Relaxed structures: TaNbW2Se8

A uniaxial stress strained TaNbW2Se8 along [11-20]. Positive strain is tensile. The atoms and the rest of the lattice relaxed, so that the only stress is the imposed one.

TaNbW2Se8 (P-6m2), -0.5% uniaxial strain along [11-20], relaxed in r2SCAN+D3(BJ) (VASP):
{"group": "Amm2", "cell": {"a": 25.919, "b": 3.359, "c": 5.855}, "sites": [["Nb", "2a", 0, 0, 0.6663], ["Se", "4c", 0.0652, 0, 0.3335], ["Se", "4c", 0.1864, 0, 0.6665], ["Se", "4c", 0.3129, 0, 0.6665], ["Se", "4c", 0.4349, 0, 0.3336], ["Ta", "2b", 0.5, 0, 0.6665], ["W", "4c", 0.2497, 0, 0.3335]]}

TaNbW2Se8 (P-6m2), -0.5% uniaxial strain along [11-20], relaxed in PBE+D3(BJ) (VASP):
{"group": "Amm2", "cell": {"a": 25.391, "b": 3.334, "c": 5.81}, "sites": [["Nb", "2a", 0, 0, 0.6666], ["Se", "4c", 0.0674, 0, 0.3339], ["Se", "4c", 0.1841, 0, 0.6661], ["Se", "4c", 0.315, 0, 0.6661], ["Se", "4c", 0.4327, 0, 0.3339], ["Ta", "2b", 0.5, 0, 0.6668], ["W", "4c", 0.2495, 0, 0.3332]]}

TaNbW2Se8 (P-6m2), -1% uniaxial strain along [11-20], relaxed in r2SCAN+D3(BJ) (VASP):
{"group": "Amm2", "cell": {"a": 25.936, "b": 3.342, "c": 5.862}, "sites": [["Nb", "2a", 0, 0, 0.6661], ["Se", "4c", 0.0653, 0, 0.3339], ["Se", "4c", 0.1864, 0, 0.6659], ["Se", "4c", 0.313, 0, 0.6659], ["Se", "4c", 0.4349, 0, 0.3344], ["Ta", "2b", 0.5, 0, 0.6669], ["W", "4c", 0.2497, 0, 0.3333]]}

TaNbW2Se8 (P-6m2), -1% uniaxial strain along [11-20], relaxed in PBE+D3(BJ) (VASP):
{"group": "Amm2", "cell": {"a": 25.404, "b": 3.317, "c": 5.817}, "sites": [["Nb", "2a", 0, 0, 0.6666], ["Se", "4c", 0.0674, 0, 0.3345], ["Se", "4c", 0.184, 0, 0.6656], ["Se", "4c", 0.3151, 0, 0.6656], ["Se", "4c", 0.4326, 0, 0.3344], ["Ta", "2b", 0.5, 0, 0.6668], ["W", "4c", 0.2495, 0, 0.3332]]}

TaNbW2Se8 (P-6m2), -1.5% uniaxial strain along [11-20], relaxed in r2SCAN+D3(BJ) (VASP):
{"group": "Amm2", "cell": {"a": 25.952, "b": 3.325, "c": 5.87}, "sites": [["Nb", "2a", 0, 0, 0.6663], ["Se", "4c", 0.0653, 0, 0.3346], ["Se", "4c", 0.1863, 0, 0.6653], ["Se", "4c", 0.313, 0, 0.6653], ["Se", "4c", 0.4348, 0, 0.335], ["Ta", "2b", 0.5, 0, 0.6671], ["W", "4c", 0.2497, 0, 0.3331]]}

TaNbW2Se8 (P-6m2), -1.5% uniaxial strain along [11-20], relaxed in PBE+D3(BJ) (VASP):
{"group": "Amm2", "cell": {"a": 25.42, "b": 3.3, "c": 5.824}, "sites": [["Nb", "2a", 0, 0, 0.6668], ["Se", "4c", 0.0675, 0, 0.3352], ["Se", "4c", 0.184, 0, 0.665], ["Se", "4c", 0.3151, 0, 0.6649], ["Se", "4c", 0.4325, 0, 0.3351], ["Ta", "2b", 0.5, 0, 0.667], ["W", "4c", 0.2496, 0, 0.3329]]}

TaNbW2Se8 (P-6m2), -1.5% uniaxial strain along [11-20], other dimensions held, relaxed in r2SCAN+D3(BJ) (VASP):
{"group": "Amm2", "cell": {"a": 25.908, "b": 3.325, "c": 5.847}, "sites": [["Nb", "2a", 0, 0, 0.6664], ["Se", "4c", 0.0655, 0, 0.3344], ["Se", "4c", 0.186, 0, 0.6655], ["Se", "4c", 0.3131, 0, 0.6655], ["Se", "4c", 0.4347, 0, 0.3347], ["Ta", "2b", 0.5, 0, 0.6671], ["W", "4c", 0.2495, 0, 0.3331]]}

TaNbW2Se8 (P-6m2), -1.5% uniaxial strain along [11-20], other dimensions held, relaxed in PBE+D3(BJ) (VASP):
{"group": "Amm2", "cell": {"a": 25.376, "b": 3.3, "c": 5.803}, "sites": [["Nb", "2a", 0, 0, 0.6668], ["Se", "4c", 0.0677, 0, 0.3349], ["Se", "4c", 0.1838, 0, 0.6653], ["Se", "4c", 0.3153, 0, 0.6653], ["Se", "4c", 0.4324, 0, 0.3347], ["Ta", "2b", 0.5, 0, 0.6668], ["W", "4c", 0.2496, 0, 0.333]]}
